Relaxed structures: Y6RhIn2

One point defect at a time was put into Y6RhIn2: Y vacancy (13-fold site); In-on-Y antisite (14-fold site); Y-on-In antisite. The perfect cell has 27 atoms. Its lattice was held, and the atoms relaxed.

Y6RhIn2 (P-62m), relaxed in r2SCAN:
{"group": "P-62m", "cell": {"a": 8.644, "c": 3.892}, "sites": [["In", "2d", "1/3", "2/3", 0.5], ["Rh", "1a", 0, 0, 0], ["Y", "3f", 0, 0.602, 0], ["Y", "3g", 0, 0.2401, 0.5]]}

Y6RhIn2 (P-62m), relaxed in PBEsol:
{"group": "P-62m", "cell": {"a": 8.551, "c": 3.788}, "sites": [["In", "2d", "1/3", "2/3", 0.5], ["Rh", "1a", 0, 0, 0], ["Y", "3f", 0, 0.3965, 0], ["Y", "3g", 0, 0.7577, 0.5]]}

A neutral Y vacancy (13-fold site) in Y6RhIn2 (P-62m), 27-atom cell, relaxed in r2SCAN:
{"group": "Amm2", "cell": {"a": 11.675, "b": 14.972, "c": 8.644}, "sites": [["In", "4e", 0.5, 0.1672, 0.5006], ["In", "8f", 0.1685, 0.1686, 0.4985], ["Rh", "2a", 0, 0, 0.9549], ["Rh", "4c", 0.3275, 0, 0.0219], ["Y", "2b", 0.5, 0, 0.7677], ["Y", "4c", 0.1725, 0, 0.7509], ["Y", "4c", 0.3381, 0, 0.3977], ["Y", "4d", 0, 0.1971, 0.8044], ["Y", "4e", 0.5, 0.1213, 0.1189], ["Y", "8f", 0.1598, 0.1191, 0.125], ["Y", "8f", 0.3322, 0.1982, 0.7995]]}

A neutral Y vacancy (13-fold site) in Y6RhIn2 (P-62m), 27-atom cell, relaxed in PBEsol:
{"group": "Amm2", "cell": {"a": 11.363, "b": 14.811, "c": 8.551}, "sites": [["In", "4e", 0.5, 0.1673, 0.4986], ["In", "8f", 0.1657, 0.1676, 0.5018], ["Rh", "2a", 0, 0, 0.0401], ["Rh", "4c", 0.3276, 0, 0.9833], ["Y", "2b", 0.5, 0, 0.2341], ["Y", "4c", 0.1725, 0, 0.251], ["Y", "4c", 0.3387, 0, 0.6041], ["Y", "4d", 0, 0.1958, 0.1958], ["Y", "4e", 0.5, 0.1221, 0.8798], ["Y", "8f", 0.1601, 0.1196, 0.8737], ["Y", "8f", 0.3314, 0.1983, 0.1987]]}

A neutral In-on-Y antisite (14-fold site) in Y6RhIn2 (P-62m), 27-atom cell, relaxed in r2SCAN:
{"group": "Amm2", "cell": {"a": 11.675, "b": 14.972, "c": 8.644}, "sites": [["In", "2a", 0, 0, 0.746], ["In", "4d", 0, 0.1781, 0.4843], ["In", "8f", 0.3267, 0.1688, 0.4964], ["Rh", "2b", 0.5, 0, 0.0368], ["Rh", "4c", 0.1662, 0, 0.9763], ["Y", "2b", 0.5, 0, 0.4026], ["Y", "4c", 0.1569, 0, 0.4224], ["Y", "4c", 0.344, 0, 0.7694], ["Y", "4d", 0, 0.114, 0.1206], ["Y", "4e", 0.5, 0.2021, 0.7978], ["Y", "8f", 0.1633, 0.1877, 0.7966], ["Y", "8f", 0.3289, 0.1201, 0.1252]]}

A neutral In-on-Y antisite (14-fold site) in Y6RhIn2 (P-62m), 27-atom cell, relaxed in PBEsol:
{"group": "Amm2", "cell": {"a": 11.363, "b": 14.811, "c": 8.551}, "sites": [["In", "2a", 0, 0, 0.2591], ["In", "4d", 0, 0.1762, 0.5115], ["In", "8f", 0.3276, 0.1691, 0.5028], ["Rh", "2b", 0.5, 0, 0.9758], ["Rh", "4c", 0.1635, 0, 0.0182], ["Y", "2b", 0.5, 0, 0.6006], ["Y", "4c", 0.1595, 0, 0.5838], ["Y", "4c", 0.3414, 0, 0.2357], ["Y", "4d", 0, 0.1162, 0.8762], ["Y", "4e", 0.5, 0.2007, 0.1999], ["Y", "8f", 0.1635, 0.1879, 0.2009], ["Y", "8f", 0.3292, 0.1205, 0.8747]]}

A neutral Y-on-In antisite in Y6RhIn2 (P-62m), 27-atom cell, relaxed in r2SCAN:
{"group": "P-6", "cell": {"a": 8.644, "c": 11.675}, "sites": [["In", "1e", "2/3", "1/3", 0], ["In", "2h", "1/3", "2/3", 0.3226], ["In", "2i", "2/3", "1/3", 0.3453], ["Rh", "1b", 0, 0, 0.5], ["Rh", "2g", 0, 0, 0.1671], ["Y", "1c", "1/3", "2/3", 0], ["Y", "3j", 0.2427, 0.2381, 0], ["Y", "3k", 0.0074, 0.3985, 0.5], ["Y", "6l", 0.0046, 0.7606, 0.3309], ["Y", "6l", 0.402, 0.01, 0.1715]]}

A neutral Y-on-In antisite in Y6RhIn2 (P-62m), 27-atom cell, relaxed in PBEsol:
{"group": "P-6", "cell": {"a": 8.551, "c": 11.363}, "sites": [["In", "1e", "2/3", "1/3", 0], ["In", "2h", "1/3", "2/3", 0.3223], ["In", "2i", "2/3", "1/3", 0.346], ["Rh", "1b", 0, 0, 0.5], ["Rh", "2g", 0, 0, 0.1659], ["Y", "1c", "1/3", "2/3", 0], ["Y", "3j", 0.2451, 0.2426, 0], ["Y", "3k", 0.0087, 0.3976, 0.5], ["Y", "6l", 0.0026, 0.7577, 0.3308], ["Y", "6l", 0.4, 0.0092, 0.1704]]}
